Relaxed structures: YSc2AlN4

In YSc2AlN4, one N atom in 16 (next to 2 Al and 4 Sc) was replaced by C, O or S. All runs used one cell of 32 atoms, in which the atoms and the lattice relaxed.

YSc2AlN4 (Pmmm), relaxed in LDA (VASP):
{"group": "Pmmm", "cell": {"a": 3.113, "b": 4.559, "c": 6.248}, "sites": [["Al", "1c", 0, 0, 0.5], ["N", "1e", 0, 0.5, 0], ["N", "1g", 0, 0.5, 0.5], ["N", "2s", 0.5, 0, 0.2787], ["Sc", "2t", 0.5, 0.5, 0.2608], ["Y", "1a", 0, 0, 0]]}

C substituting for N (next to 2 Al and 4 Sc) in YSc2AlN4 (Pmmm), 1 in 16, relaxed in LDA (VASP):
{"group": "Fmmm", "cell": {"a": 9.13, "b": 12.503, "c": 12.514}, "sites": [["Al", "8e", 0.25, 0.25, 0], ["Al", "8g", 0.2418, 0, 0.5], ["C", "4b", 0, 0, 0.5], ["N", "4a", 0, 0, 0], ["N", "8c", 0, 0.25, 0.25], ["N", "8h", 0, 0.2493, 0], ["N", "8i", 0, 0, 0.2486], ["N", "32p", 0.2493, 0.1258, 0.1113], ["Sc", "16m", 0, 0.124, 0.1189], ["Sc", "16m", 0, 0.1269, 0.3787], ["Y", "8d", 0.25, 0, 0.25], ["Y", "8f", 0.25, 0.25, 0.25]]}

O substituting for N (next to 2 Al and 4 Sc) in YSc2AlN4 (Pmmm), 1 in 16, relaxed in LDA (VASP):
{"group": "Fmmm", "cell": {"a": 9.134, "b": 12.411, "c": 12.469}, "sites": [["Al", "8e", 0.25, 0.25, 0], ["Al", "8g", 0.2301, 0, 0], ["N", "4a", 0, 0, 0], ["N", "8c", 0, 0.25, 0.25], ["N", "8h", 0, 0.2488, 0.5], ["N", "8i", 0, 0, 0.2518], ["N", "32p", 0.2494, 0.1244, 0.1094], ["O", "4b", 0, 0, 0.5], ["Sc", "16m", 0, 0.1253, 0.3796], ["Sc", "16m", 0, 0.1264, 0.1212], ["Y", "8d", 0.25, 0, 0.25], ["Y", "8f", 0.25, 0.25, 0.25]]}

S substituting for N (next to 2 Al and 4 Sc) in YSc2AlN4 (Pmmm), 1 in 16, relaxed in LDA (VASP):
{"group": "Fmmm", "cell": {"a": 9.158, "b": 12.61, "c": 12.636}, "sites": [["Al", "8d", 0.25, 0, 0.25], ["Al", "8g", 0.2275, 0, 0.5], ["N", "4b", 0, 0, 0.5], ["N", "8c", 0, 0.25, 0.25], ["N", "8h", 0, 0.2475, 0.5], ["N", "8i", 0, 0, 0.2511], ["N", "32p", 0.2474, 0.111, 0.3743], ["S", "4a", 0, 0, 0], ["Sc", "16m", 0, 0.1204, 0.3755], ["Sc", "16m", 0, 0.1277, 0.135], ["Y", "8e", 0.25, 0.25, 0], ["Y", "8f", 0.25, 0.25, 0.25]]}
